Trigonal Sc2Al2BN5 from first principles

The starting structure is that of AlN (F-43m), with 1/5 of the Al replaced by B and 2/5 of the Al replaced by Sc in one ordered arrangement.

Method
PBE: plane-wave DFT (VASP), gave the structure
PET-MAD-S 1.6: machine-learned potential, relaxed for itself
rSCAN: meta-GGA DFT (VASP), at the PBE geometry

Computing times, on virtual CPUs of a shared server
Method | k-points | One run
PBE (VASP) | 10×10×10 | 3.4 min on 1 CPU
rSCAN (VASP) | 10×10×10 | 6.4 min on 4 CPUs
PET-MAD-S 1.6 | n/a | under 1 s on 1 CPU
One run is the wall time to compute the 10-atom cell from scratch, at fixed geometry with those k-points, plus any analysis of its bands, orbitals and charges, which differs between methods.

A machine-learned potential finds that this structure, once disturbed, distorts and gains at least 267 meV per atom. In PBE, the conduction edge lies off the points of symmetry and was only roughly located, which at times puts the electron mass 10% or more off. In PBE, the valence edge lies off the points of symmetry and was only roughly located, which at times puts the hole mass 10% or more off.

Structure
{"space_group": "R3m (No. 160, hexagonal axes)", "abc_angstrom": [3.161, 3.161, 39.298], "angles": [90, 90, 120], "sites": [["B", "3a", 0, 0, 0.0037], ["N", "3a", 0, 0, 0.6567], ["N", "3a", 0, 0, 0.2469], ["N", "3a", 0, 0, 0.8494], ["N", "3a", 0, 0, 0.4514], ["N", "3a", 0, 0, 0.0419], ["Al", "3a", 0, 0, 0.1989], ["Al", "3a", 0, 0, 0.8012], ["Sc", "3a", 0, 0, 0.6026], ["Sc", "3a", 0, 0, 0.3973]]}

Properties
Property | Method and value
Band gap (eV) | PBE gives 2.16, rSCAN gives 2.48
Formation energy (eV/atom) | PBE gives −1.061, PET-MAD-S 1.6 gives −1.282
Volume per atom (Å³) | PBE gives 11.33, PET-MAD-S 1.6 gives 11.19
Harmonic-mean electron mass (m_e) | PBE gives 1.778
Harmonic-mean hole mass (m_e) | PBE gives 5.80

In PBE the gap is direct; the valence edge is mainly N p; the conduction edge is mainly Sc d.

Stability
At 0 K, PET-MAD-S 1.6 finds it unstable, with imaginary vibration at the zone centre (down to 191i cm⁻¹).